Relaxed structures: NbW2MoSe8

The amount of P in NbW2MoSe8 was varied, by putting it in place of one Se atom (site 1 of 4) in cells of 24 and 12 atoms. In each cell the atoms and the lattice relaxed.

P substituting for Se (site 1 of 4) in NbW2MoSe8 (Imm2), 6.25% P, relaxed in PBE+D3(BJ) (VASP):
24
Lattice="-6.6285 -0.0002 -0.0005 -3.3138 -0.006 5.7443 -1.6569 12.4802 -2.8854" pbc="T T T"
W -4.991 6.206 -0.985
W -1.637 6.205 -0.983
Se -4.971 10.751 -0.951
Se -8.285 10.82 -0.942
Se -8.288 4.545 0.938
Se -4.968 4.548 0.938
Se -8.278 7.878 0.946
Se -4.978 7.874 0.947
Nb -4.924 0.016 0.984
Nb -1.705 0.015 0.986
Se -6.628 1.687 1.947
W -6.63 6.206 1.9
W -3.312 6.204 1.921
Se -9.95 10.822 1.887
Se -6.62 10.82 1.889
Se -3.315 1.754 1.964
Mo -3.316 -0.005 3.791
Se -6.628 4.542 3.818
P -9.942 4.691 3.809
Se -9.944 7.904 3.815
Se -6.626 7.872 3.81
Mo -6.626 0.014 3.852
Se -8.311 1.676 4.765
Se -4.945 1.676 4.767

P substituting for Se (site 1 of 4) in NbW2MoSe8 (Imm2), 12.5% P, relaxed in PBE+D3(BJ) (VASP):
12
Lattice="-3.3173 0 0 0 0.064 -5.7311 1.6586 -12.343 -2.7255" pbc="T T T"
Nb 0 -12.254 -7.415
W -1.659 -6.162 -6.63
Se -1.659 -10.56 -6.415
P -1.659 -7.729 -4.787
Se -1.659 -4.472 -4.759
Mo -1.659 -12.313 -4.58
W 0 -6.219 -3.88
Se 0 -1.631 -3.76
Se 0 -10.643 -3.636
Se 0 -7.856 -1.917
Se 0 -4.57 -1.9
Se -1.659 -1.641 -0.92
